Relaxed structures: MnFeNi2

Biaxial strain was applied to MnFeNi2 in the (001) plane. Positive strain is tensile. Indices refer to the conventional cell of the ordered crystal (Pmmm). On the tetragonal axes of the simpler crystal in which Mn and Fe aren't told apart, (001) is of the type {100}. The atoms and the rest of the lattice relaxed, so that the only stress is the imposed one.

MnFeNi2 (Pmmm), -1.2% biaxial strain in the (001) plane, spin-polarized, relaxed in PBEsol:
{"group": "Pmmm", "cell": {"a": 2.446, "b": 3.492, "c": 4.986}, "sites": [["Fe", "1a", 0, 0, 0], ["Mn", "1c", 0, 0, 0.5], ["Ni", "2t", 0.5, 0.5, 0.2466]]}

MnFeNi2 (Pmmm), -2.4% biaxial strain in the (001) plane, spin-polarized, relaxed in PBEsol:
{"group": "Pmmm", "cell": {"a": 2.417, "b": 3.45, "c": 5.03}, "sites": [["Fe", "1a", 0, 0, 0], ["Mn", "1c", 0, 0, 0.5], ["Ni", "2t", 0.5, 0.5, 0.2464]]}

MnFeNi2 (Pmmm), -3.6% biaxial strain in the (001) plane, spin-polarized, relaxed in PBEsol:
{"group": "Pmmm", "cell": {"a": 2.387, "b": 3.407, "c": 5.085}, "sites": [["Fe", "1a", 0, 0, 0], ["Mn", "1c", 0, 0, 0.5], ["Ni", "2t", 0.5, 0.5, 0.2461]]}

MnFeNi2 (Pmmm), -3.6% biaxial strain in the (001) plane, other dimensions held, spin-polarized, relaxed in PBEsol:
{"group": "Pmmm", "cell": {"a": 2.387, "b": 3.407, "c": 4.949}, "sites": [["Fe", "1a", 0, 0, 0], ["Mn", "1c", 0, 0, 0.5], ["Ni", "2t", 0.5, 0.5, 0.247]]}
